Cubic Ag2NaIrH6 from first principles

This crystal was derived from K2NaIrH6 (Fm-3m) by replacing K by Ag.

Method
The geometry is from r2SCAN (our DFT code, 500 eV cutoff) under symmetry constraints. Single-point runs followed with G0W0@HSE06 (VASP). Values from PBEsol (VASP) follow a separate relaxation.

Computing times, on virtual CPUs of a shared AMD EPYC server
Method | k-points | One run
r2SCAN (our DFT code) | 5×5×5 | 15 s on 1 CPU
PBEsol (VASP) | 5×5×5 | not given
r2SCAN+D3(BJ) (our DFT code) | 5×5×5 | 15 s on 1 CPU
DD-RSH-CAM (VASP) | 3×3×3 | not given
HSE06 (Quantum ESPRESSO) | 3×3×3 | not given
G0W0@HSE06 (VASP) | 4×4×4 | not given
evGW@r2SCAN (VASP) | 4×4×4 | not given
RPA@r2SCAN (VASP) | n/a | not given
G0W0+BSE (VASP) | 6×6×6 | not given
One run is the wall time to compute the 10-atom cell from scratch, at fixed geometry with those k-points, plus any analysis of its bands, orbitals and charges, which differs between methods. One run of DD-RSH-CAM (VASP) leaves out the run for its permittivity. The time of a method with +BSE in its name includes its semilocal bands and screening, but not the run whose gap it borrows. The RPA's time for a cell covers about twenty starts of its program, on the primitive cell and several k-meshes, which count as one run.

A machine-learned potential finds that this structure, once disturbed, distorts and gains at least 134 meV per atom. The G0W0@HSE06 gap is rough, as its basis and k-mesh aren't fully converged. Spin-orbit coupling is left out of the properties listed below, though the crystal holds Ir.

Properties
Property | r2SCAN | G0W0@HSE06 | PBEsol
Band gap (eV) | 3.22 | 4.63 | 2.60
Formation energy (eV/atom) | 0.010 | n/a | 0.049
Volume per atom (Å³) | 9.90 | n/a | 9.59
Harmonic-mean electron mass (m_e) | 0.600 | n/a | 0.609
Harmonic-mean hole mass (m_e) | 1.00 | n/a | 0.86
Long-wavelength refractive index | 2.28 | n/a | 2.44

In r2SCAN the gap is indirect; the valence edge is mainly H s and Ag d; the conduction edge is mainly Na s, Ir d and H s. evGW@r2SCAN tends to overestimate gaps. The self-consistent evGW@r2SCAN in the program VASP gives a band gap of 4.69 eV. Excitons were added by the Bethe-Salpeter equation (G0W0+BSE, in VASP), on r2SCAN bands moved rigidly to the gap of G0W0@HSE06. In tests, such excitons' binding energies lay 10 to 90% above those of published calculations. The ions are held still. In a polar crystal their screening weakens the real binding, at times severalfold if it is well under 1 eV. The equation's k-mesh and limited bands can put its refractive index 5% off, or 10% near the absorption edge. Too narrow a borrowed gap puts the excitons too low by as much, and an index too high. In G0W0+BSE, the lowest direct exciton's binding energy is 0.47 eV and the mean refractive index at 589 nm is 2.35. The binding energy counts from the smallest direct gap, and that exciton is dark or weak.

Stability
At 0 K, r2SCAN finds it unstable, with imaginary vibration at the zone centre (down to 534i cm⁻¹). The RPA's numerical error is about 5 meV per atom in a crystal with a clear gap and 15 in one without, or at times three times that, so it doesn't resolve smaller differences. In RPA@r2SCAN (VASP), at the r2SCAN geometry, this crystal's formation energy from the elements is 0.085 eV/atom.

Structure
data_Ag2NaIrH6
_symmetry_space_group_name_H-M 'Fm-3m'
_symmetry_Int_Tables_number 225
_cell_length_a 7.344
_cell_length_b 7.344
_cell_length_c 7.344
_cell_angle_alpha 90
_cell_angle_beta 90
_cell_angle_gamma 90
loop_
_atom_site_label
_atom_site_fract_x
_atom_site_fract_y
_atom_site_fract_z
H1 0 0 0.2763
Na1 0 0 0
Ag1 0.25 0.25 0.25
Ir1 0 0 0.5